Relaxed structures: Pt3Cu4

In Pt3Cu4, one Cu atom in 16 (site 1 of 2) was replaced by Co or Ni. All runs used one cell of 28 atoms, in which the atoms and the lattice relaxed.

Pt3Cu4 (R3), relaxed in r2SCAN+rVV10:
{"group": "R3", "cell": {"a": 6.99, "c": 6.533}, "sites": [["Cu", "3a", 0, 0, 0.6631], ["Cu", "9b", 0.046, 0.2336, 0.3351], ["Pt", "9b", 0.1424, 0.721, 0.6666]]}

Pt3Cu4 (R3), relaxed in HSE06:
{"group": "R3", "cell": {"a": 7.052, "c": 6.595}, "sites": [["Cu", "3a", 0, 0, 0.6659], ["Cu", "9b", 0.0468, 0.2358, 0.3343], ["Pt", "9b", 0.1412, 0.718, 0.6664]]}

Pt3Cu4 (R3), relaxed in HSE12s:
{"group": "R3", "cell": {"a": 7.059, "c": 6.603}, "sites": [["Cu", "3a", 0, 0, 0.6669], ["Cu", "9b", 0.0469, 0.2364, 0.334], ["Pt", "9b", 0.1407, 0.7171, 0.6664]]}

Co substituting for Cu (site 1 of 2) in Pt3Cu4 (R3), 1 in 16, spin-polarized, relaxed in r2SCAN:
{"group": "R3", "cell": {"a": 7.018, "c": 26.268}, "sites": [["Co", "3a", 0, 0, 0.8312], ["Cu", "3a", 0, 0, 0.0837], ["Cu", "3a", 0, 0, 0.3342], ["Cu", "3a", 0, 0, 0.5839], ["Cu", "9b", 0.1454, 0.4337, 0.583], ["Cu", "9b", 0.1459, 0.4355, 0.833], ["Cu", "9b", 0.1459, 0.433, 0.3331], ["Cu", "9b", 0.1463, 0.433, 0.0832], ["Pt", "9b", 0.0539, 0.8089, 0.9999], ["Pt", "9b", 0.054, 0.8086, 0.2501], ["Pt", "9b", 0.0546, 0.8083, 0.7502], ["Pt", "9b", 0.0578, 0.8093, 0.5005]]}

Co substituting for Cu (site 1 of 2) in Pt3Cu4 (R3), 1 in 16, spin-polarized, relaxed in PBEsol:
{"group": "R3", "cell": {"a": 6.98, "c": 26.075}, "sites": [["Co", "3a", 0, 0, 0.1692], ["Cu", "3a", 0, 0, 0.4159], ["Cu", "3a", 0, 0, 0.6657], ["Cu", "3a", 0, 0, 0.916], ["Cu", "9b", 0.0444, 0.2315, 0.0842], ["Cu", "9b", 0.0449, 0.2323, 0.8335], ["Cu", "9b", 0.0459, 0.2339, 0.3335], ["Cu", "9b", 0.0475, 0.2343, 0.5836], ["Pt", "9b", 0.142, 0.7195, 0.6667], ["Pt", "9b", 0.1426, 0.7206, 0.9162], ["Pt", "9b", 0.1426, 0.7212, 0.4164], ["Pt", "9b", 0.1438, 0.7247, 0.1662]]}

Co substituting for Cu (site 1 of 2) in Pt3Cu4 (R3), 1 in 16, spin-polarized, relaxed in r2SCAN+rVV10:
{"group": "R3", "cell": {"a": 6.99, "c": 26.146}, "sites": [["Co", "3a", 0, 0, 0.8315], ["Cu", "3a", 0, 0, 0.0839], ["Cu", "3a", 0, 0, 0.3343], ["Cu", "3a", 0, 0, 0.5841], ["Cu", "9b", 0.1456, 0.434, 0.5829], ["Cu", "9b", 0.146, 0.4356, 0.8329], ["Cu", "9b", 0.146, 0.4333, 0.3331], ["Cu", "9b", 0.1464, 0.4333, 0.0831], ["Pt", "9b", 0.0543, 0.8091, 0.9999], ["Pt", "9b", 0.0545, 0.8089, 0.2501], ["Pt", "9b", 0.055, 0.8087, 0.7502], ["Pt", "9b", 0.058, 0.8096, 0.5005]]}

Ni substituting for Cu (site 1 of 2) in Pt3Cu4 (R3), 1 in 16, relaxed in r2SCAN:
{"group": "R3", "cell": {"a": 7.011, "c": 26.211}, "sites": [["Cu", "3a", 0, 0, 0.4157], ["Cu", "3a", 0, 0, 0.6658], ["Cu", "3a", 0, 0, 0.9158], ["Cu", "9b", 0.0446, 0.2312, 0.0843], ["Cu", "9b", 0.0458, 0.2339, 0.3336], ["Cu", "9b", 0.0466, 0.2337, 0.8335], ["Cu", "9b", 0.0474, 0.2342, 0.5837], ["Ni", "3a", 0, 0, 0.1687], ["Pt", "9b", 0.1415, 0.7194, 0.6666], ["Pt", "9b", 0.1425, 0.7208, 0.9163], ["Pt", "9b", 0.1426, 0.7216, 0.4165], ["Pt", "9b", 0.1441, 0.724, 0.1663]]}

Ni substituting for Cu (site 1 of 2) in Pt3Cu4 (R3), 1 in 16, relaxed in PBEsol:
{"group": "R3", "cell": {"a": 6.98, "c": 26.046}, "sites": [["Cu", "3a", 0, 0, 0.0843], ["Cu", "3a", 0, 0, 0.3343], ["Cu", "3a", 0, 0, 0.5844], ["Cu", "9b", 0.145, 0.4326, 0.3331], ["Cu", "9b", 0.1459, 0.4326, 0.8331], ["Cu", "9b", 0.1462, 0.4322, 0.083], ["Cu", "9b", 0.1465, 0.435, 0.5824], ["Ni", "3a", 0, 0, 0.8319], ["Pt", "9b", 0.0526, 0.8085, 0], ["Pt", "9b", 0.0537, 0.8094, 0.7503], ["Pt", "9b", 0.0546, 0.8096, 0.2501], ["Pt", "9b", 0.0566, 0.8108, 0.5003]]}

Ni substituting for Cu (site 1 of 2) in Pt3Cu4 (R3), 1 in 16, relaxed in r2SCAN+rVV10:
{"group": "R3", "cell": {"a": 6.984, "c": 26.092}, "sites": [["Cu", "3a", 0, 0, 0.0844], ["Cu", "3a", 0, 0, 0.3343], ["Cu", "3a", 0, 0, 0.5844], ["Cu", "9b", 0.1454, 0.4331, 0.333], ["Cu", "9b", 0.1464, 0.4333, 0.8331], ["Cu", "9b", 0.1465, 0.4327, 0.0829], ["Cu", "9b", 0.1468, 0.4357, 0.5824], ["Ni", "3a", 0, 0, 0.8316], ["Pt", "9b", 0.0532, 0.8085, 0], ["Pt", "9b", 0.0545, 0.8095, 0.7504], ["Pt", "9b", 0.0553, 0.8096, 0.2502], ["Pt", "9b", 0.0575, 0.811, 0.5003]]}

Ni substituting for Cu (site 1 of 2) in Pt3Cu4 (R3), 1 in 16, relaxed in HSE06:
{"group": "R3", "cell": {"a": 7.043, "c": 26.33}, "sites": [["Cu", "3a", 0, 0, 0.0837], ["Cu", "3a", 0, 0, 0.3338], ["Cu", "3a", 0, 0, 0.5838], ["Cu", "9b", 0.1438, 0.4308, 0.3332], ["Cu", "9b", 0.1451, 0.4315, 0.8334], ["Cu", "9b", 0.1454, 0.4305, 0.0833], ["Cu", "9b", 0.1457, 0.4344, 0.5824], ["Ni", "3a", 0, 0, 0.8294], ["Pt", "9b", 0.05, 0.8071, 0.0001], ["Pt", "9b", 0.0521, 0.8085, 0.7505], ["Pt", "9b", 0.0524, 0.8083, 0.2502], ["Pt", "9b", 0.0562, 0.8107, 0.5006]]}

Ni substituting for Cu (site 1 of 2) in Pt3Cu4 (R3), 1 in 16, relaxed in HSE12s:
{"group": "R3", "cell": {"a": 7.051, "c": 26.355}, "sites": [["Cu", "3a", 0, 0, 0.0835], ["Cu", "3a", 0, 0, 0.3336], ["Cu", "3a", 0, 0, 0.5837], ["Cu", "9b", 0.1433, 0.43, 0.3334], ["Cu", "9b", 0.1447, 0.4315, 0.8335], ["Cu", "9b", 0.1449, 0.43, 0.0835], ["Cu", "9b", 0.1452, 0.4339, 0.5825], ["Ni", "3a", 0, 0, 0.8274], ["Pt", "9b", 0.0489, 0.8066, 0.0001], ["Pt", "9b", 0.0512, 0.8076, 0.2503], ["Pt", "9b", 0.0519, 0.808, 0.7506], ["Pt", "9b", 0.0556, 0.8101, 0.5007]]}
